Relaxed structures: CuGaS2

In CuGaS2, one Ga atom in 8 was replaced by Cd, In or Pb. All runs used one cell of 32 atoms, in which the atoms and the lattice relaxed.

CuGaS2 (I-42d), relaxed in N12 (VASP):
{"group": "I-42d", "cell": {"a": 5.293, "c": 10.437}, "sites": [["Cu", "4a", 0, 0, 0], ["Ga", "4b", 0, 0, 0.5], ["S", "8d", 0.2478, 0.75, 0.625]]}

CuGaS2 (I-42d), relaxed in WC (SIESTA):
{"group": "I-42d", "cell": {"a": 5.308, "c": 10.545}, "sites": [["Cu", "4a", 0, 0, 0], ["Ga", "4b", 0, 0, 0.5], ["S", "8d", 0.2446, 0.75, 0.125]]}

Cd substituting for Ga in CuGaS2 (I-42d), 1 in 8, relaxed in r2SCAN (VASP):
{"group": "I-4", "cell": {"a": 7.53, "c": 21.345}, "sites": [["Cd", "2a", 0, 0, 0], ["Cu", "4e", 0, 0, 0.2454], ["Cu", "4f", 0, 0.5, 0.5009], ["Cu", "8g", 0.2463, 0.7532, 0.6271], ["Ga", "2b", 0, 0, 0.5], ["Ga", "2c", 0, 0.5, 0.25], ["Ga", "2d", 0, 0.5, 0.75], ["Ga", "8g", 0.243, 0.2501, 0.6259], ["S", "8g", 0.0003, 0.7502, 0.4375], ["S", "8g", 0.0008, 0.7562, 0.6911], ["S", "8g", 0.0015, 0.2535, 0.1861], ["S", "8g", 0.0015, 0.2671, 0.9313]]}

Cd substituting for Ga in CuGaS2 (I-42d), 1 in 8, relaxed in PBEsol (GPAW):
{"group": "I-4", "cell": {"a": 7.509, "c": 21.373}, "sites": [["Cd", "2a", 0, 0, 0], ["Cu", "4e", 0, 0, 0.2457], ["Cu", "4f", 0, 0.5, 0.5004], ["Cu", "8g", 0.2458, 0.7538, 0.6269], ["Ga", "2b", 0, 0, 0.5], ["Ga", "2c", 0, 0.5, 0.25], ["Ga", "2d", 0, 0.5, 0.75], ["Ga", "8g", 0.244, 0.2509, 0.6255], ["S", "8g", 0.0022, 0.7499, 0.1861], ["S", "8g", 0.0028, 0.2532, 0.4375], ["S", "8g", 0.0032, 0.7588, 0.6907], ["S", "8g", 0.0053, 0.2671, 0.9325]]}

Cd substituting for Ga in CuGaS2 (I-42d), 1 in 8, relaxed in N12 (VASP):
{"group": "I-4", "cell": {"a": 7.49, "c": 21.187}, "sites": [["Cd", "2a", 0, 0, 0], ["Cu", "4e", 0, 0, 0.2454], ["Cu", "4f", 0, 0.5, 0.5008], ["Cu", "8g", 0.2472, 0.7517, 0.6271], ["Ga", "2b", 0, 0, 0.5], ["Ga", "2c", 0, 0.5, 0.25], ["Ga", "2d", 0, 0.5, 0.75], ["Ga", "8g", 0.242, 0.2491, 0.6259], ["S", "8g", 0.0002, 0.7337, 0.9314], ["S", "8g", 0.0004, 0.7514, 0.4374], ["S", "8g", 0.0006, 0.7551, 0.6911], ["S", "8g", 0.0032, 0.2546, 0.1862]]}

Cd substituting for Ga in CuGaS2 (I-42d), 1 in 8, relaxed in WC (SIESTA):
{"group": "I-4", "cell": {"a": 7.503, "c": 21.395}, "sites": [["Cd", "2a", 0, 0, 0], ["Cu", "4e", 0, 0, 0.2453], ["Cu", "4f", 0, 0.5, 0.5004], ["Cu", "8g", 0.2452, 0.7545, 0.6272], ["Ga", "2b", 0, 0, 0.5], ["Ga", "2c", 0, 0.5, 0.25], ["Ga", "2d", 0, 0.5, 0.75], ["Ga", "8g", 0.2438, 0.2512, 0.6254], ["S", "8g", 0.0017, 0.7492, 0.186], ["S", "8g", 0.0024, 0.2528, 0.4375], ["S", "8g", 0.0025, 0.7588, 0.6909], ["S", "8g", 0.0056, 0.2675, 0.9322]]}

In substituting for Ga in CuGaS2 (I-42d), 1 in 8, relaxed in r2SCAN (VASP):
{"group": "I-4", "cell": {"a": 7.556, "c": 21.196}, "sites": [["Cu", "4e", 0, 0, 0.2467], ["Cu", "4f", 0, 0.5, 0.001], ["Cu", "8g", 0.2451, 0.247, 0.3733], ["Ga", "2b", 0, 0, 0.5], ["Ga", "2c", 0, 0.5, 0.25], ["Ga", "2d", 0, 0.5, 0.75], ["Ga", "8g", 0.2457, 0.2472, 0.6267], ["In", "2a", 0, 0, 0], ["S", "8g", 0.0001, 0.7356, 0.9325], ["S", "8g", 0.0004, 0.7537, 0.69], ["S", "8g", 0.0008, 0.2528, 0.1867], ["S", "8g", 0.0008, 0.7507, 0.4374]]}

In substituting for Ga in CuGaS2 (I-42d), 1 in 8, relaxed in PBEsol (GPAW):
{"group": "I-4", "cell": {"a": 7.54, "c": 21.233}, "sites": [["Cu", "4e", 0, 0, 0.2471], ["Cu", "4f", 0, 0.5, 0.0009], ["Cu", "8g", 0.2454, 0.2474, 0.3735], ["Ga", "2b", 0, 0, 0.5], ["Ga", "2c", 0, 0.5, 0.25], ["Ga", "2d", 0, 0.5, 0.75], ["Ga", "8g", 0.2463, 0.2475, 0.6264], ["In", "2a", 0, 0, 0], ["S", "8g", 0.0025, 0.2526, 0.4375], ["S", "8g", 0.0025, 0.7507, 0.1868], ["S", "8g", 0.0033, 0.2657, 0.9331], ["S", "8g", 0.0034, 0.7563, 0.6897]]}

In substituting for Ga in CuGaS2 (I-42d), 1 in 8, relaxed in N12 (VASP):
{"group": "I-4", "cell": {"a": 7.518, "c": 21.038}, "sites": [["Cu", "4e", 0, 0, 0.247], ["Cu", "4f", 0, 0.5, 0.001], ["Cu", "8g", 0.2453, 0.2488, 0.3734], ["Ga", "2b", 0, 0, 0.5], ["Ga", "2c", 0, 0.5, 0.25], ["Ga", "2d", 0, 0.5, 0.75], ["Ga", "8g", 0.2447, 0.2481, 0.6265], ["In", "2a", 0, 0, 0], ["S", "8g", 0.0003, 0.7524, 0.6898], ["S", "8g", 0.0004, 0.7367, 0.9328], ["S", "8g", 0.0022, 0.7518, 0.4374], ["S", "8g", 0.0029, 0.2535, 0.1868]]}

In substituting for Ga in CuGaS2 (I-42d), 1 in 8, relaxed in WC (SIESTA):
{"group": "I-4", "cell": {"a": 7.538, "c": 21.252}, "sites": [["Cu", "4e", 0, 0, 0.2467], ["Cu", "4f", 0, 0.5, 0.001], ["Cu", "8g", 0.245, 0.2471, 0.3733], ["Ga", "2b", 0, 0, 0.5], ["Ga", "2c", 0, 0.5, 0.25], ["Ga", "2d", 0, 0.5, 0.75], ["Ga", "8g", 0.2458, 0.247, 0.6266], ["In", "2a", 0, 0, 0], ["S", "8g", 0.002, 0.7499, 0.1867], ["S", "8g", 0.0022, 0.2521, 0.4375], ["S", "8g", 0.0029, 0.2672, 0.9325], ["S", "8g", 0.0031, 0.7565, 0.69]]}

Pb substituting for Ga in CuGaS2 (I-42d), 1 in 8, relaxed in r2SCAN (VASP):
{"group": "I-4", "cell": {"a": 7.578, "c": 21.413}, "sites": [["Cu", "4e", 0, 0, 0.2434], ["Cu", "4f", 0, 0.5, 0.0016], ["Cu", "8g", 0.2451, 0.2466, 0.3721], ["Ga", "2b", 0, 0, 0.5], ["Ga", "2c", 0, 0.5, 0.25], ["Ga", "2d", 0, 0.5, 0.75], ["Ga", "8g", 0.2389, 0.2448, 0.6283], ["Pb", "2a", 0, 0, 0], ["S", "8g", 0.0002, 0.7169, 0.9271], ["S", "8g", 0.001, 0.7519, 0.4372], ["S", "8g", 0.003, 0.7583, 0.6929], ["S", "8g", 0.0033, 0.2555, 0.1859]]}

Pb substituting for Ga in CuGaS2 (I-42d), 1 in 8, relaxed in PBEsol (GPAW):
{"group": "I-4", "cell": {"a": 7.557, "c": 21.443}, "sites": [["Cu", "4e", 0, 0, 0.2437], ["Cu", "4f", 0, 0.5, 0.0025], ["Cu", "8g", 0.2452, 0.2464, 0.3724], ["Ga", "2b", 0, 0, 0.5], ["Ga", "2c", 0, 0.5, 0.25], ["Ga", "2d", 0, 0.5, 0.75], ["Ga", "8g", 0.2397, 0.2452, 0.628], ["Pb", "2a", 0, 0, 0], ["S", "8g", 0.0003, 0.7479, 0.1858], ["S", "8g", 0.0024, 0.251, 0.437], ["S", "8g", 0.0029, 0.2845, 0.9284], ["S", "8g", 0.0058, 0.7607, 0.6925]]}

Pb substituting for Ga in CuGaS2 (I-42d), 1 in 8, relaxed in N12 (VASP):
{"group": "I-4", "cell": {"a": 7.537, "c": 21.267}, "sites": [["Cu", "4e", 0, 0, 0.2437], ["Cu", "4f", 0, 0.5, 0.0022], ["Cu", "8g", 0.2463, 0.2464, 0.3719], ["Ga", "2b", 0, 0, 0.5], ["Ga", "2c", 0, 0.5, 0.25], ["Ga", "2d", 0, 0.5, 0.75], ["Ga", "8g", 0.2398, 0.2442, 0.6279], ["Pb", "2a", 0, 0, 0], ["S", "8g", 0.0009, 0.7531, 0.4371], ["S", "8g", 0.0012, 0.7568, 0.6927], ["S", "8g", 0.0017, 0.7174, 0.9275], ["S", "8g", 0.0042, 0.2563, 0.1859]]}

Pb substituting for Ga in CuGaS2 (I-42d), 1 in 8, relaxed in WC (SIESTA):
{"group": "I-4", "cell": {"a": 7.557, "c": 21.473}, "sites": [["Cu", "4e", 0, 0, 0.2428], ["Cu", "4f", 0, 0.5, 0.0026], ["Cu", "8g", 0.2444, 0.2458, 0.3721], ["Ga", "2b", 0, 0, 0.5], ["Ga", "2c", 0, 0.5, 0.25], ["Ga", "2d", 0, 0.5, 0.75], ["Ga", "8g", 0.2388, 0.2443, 0.6282], ["Pb", "2a", 0, 0, 0], ["S", "8g", 0.0003, 0.2531, 0.1855], ["S", "8g", 0.0024, 0.2505, 0.437], ["S", "8g", 0.0024, 0.2868, 0.9274], ["S", "8g", 0.0057, 0.7614, 0.693]]}
